PtVGeSi (P4mm)

PtVGeSi was built from PtNiGeSi (Pmm2; itself made from NiSi by substitution) by replacing Ni by V.

Structure relaxed by r2SCAN in our DFT code. Also run on that structure: the hybrid HSE06 (our DFT code). Relaxed separately: PBEsol (our DFT code).

Computing times, on virtual CPUs of a shared AMD EPYC server
Method | k-points | One run
r2SCAN (our DFT code) | 11×11×7 | 32 s on 1 CPU
r2SCAN (GPAW) | 11×11×7 | not given
PBEsol (our DFT code) | 11×11×7 | 24 s on 1 CPU
r2SCAN+rVV10 (our DFT code) | 11×11×7 | 1.7 min on 1 CPU
TM (VASP) | 11×11×7 | not given
HSE06 (our DFT code) | 9×9×6 | 65 s on 2 CPUs
RPA@r2SCAN (VASP) | n/a | not given
One run is the wall time to compute the 4-atom cell from scratch, at fixed geometry with those k-points, plus any analysis of its bands, orbitals and charges, which differs between methods. The RPA's time for a cell covers about twenty starts of its program, on the primitive cell and several k-meshes, which count as one run.

A machine-learned potential finds that this structure, once disturbed, distorts and gains at least 17 meV per atom. HSE06 tends to make a metal's bands too wide and its moments too large, so a GGA is often nearer to measurement. The density of states is a broadened average over interpolated bands, and can be 20% or more from the value at the Fermi level itself.

The crystal is tetragonal, P4mm (No. 99), with a = 3.331 Å, c = 5.223 Å. Its sites are Si 1b (1/2, 1/2, 0.842); V 1a (0, 0, 0.668); Ge 1a (0, 0, 0.144); Pt 1b (1/2, 1/2, 0.347).

At 0 K, PBEsol finds no imaginary vibration at the zone centre, though the machine-learned potential PET-OMat-S finds it unstable, with imaginary vibration in a supercell of 32 atoms (down to 65i cm⁻¹). The RPA's numerical error is about 5 meV per atom in a crystal with a clear gap and 15 in one without, or at times three times that, so it doesn't resolve smaller differences. In RPA@r2SCAN (VASP), at the r2SCAN geometry, this crystal's formation energy from the elements is −0.265 eV/atom.

Property | Method and value
Formation energy (eV/atom) | r2SCAN gives −0.259, PBEsol gives −0.350
Volume per atom (Å³) | r2SCAN gives 14.49, PBEsol gives 14.25
Bulk modulus (GPa) | PBEsol gives 172
Density of states at E_F (states/eV per atom) | r2SCAN gives 0.63, HSE06 gives 0.52, PBEsol gives 0.65
Shear modulus (GPa) | PBEsol gives 71
Debye temperature from elasticity (K) | PBEsol gives 364

It has no band gap in r2SCAN, and the states at the Fermi level are mainly V d. It has none in HSE06 either. The machine-learned potential PET-OMat-S disagrees on the shear modulus, giving 42 GPa.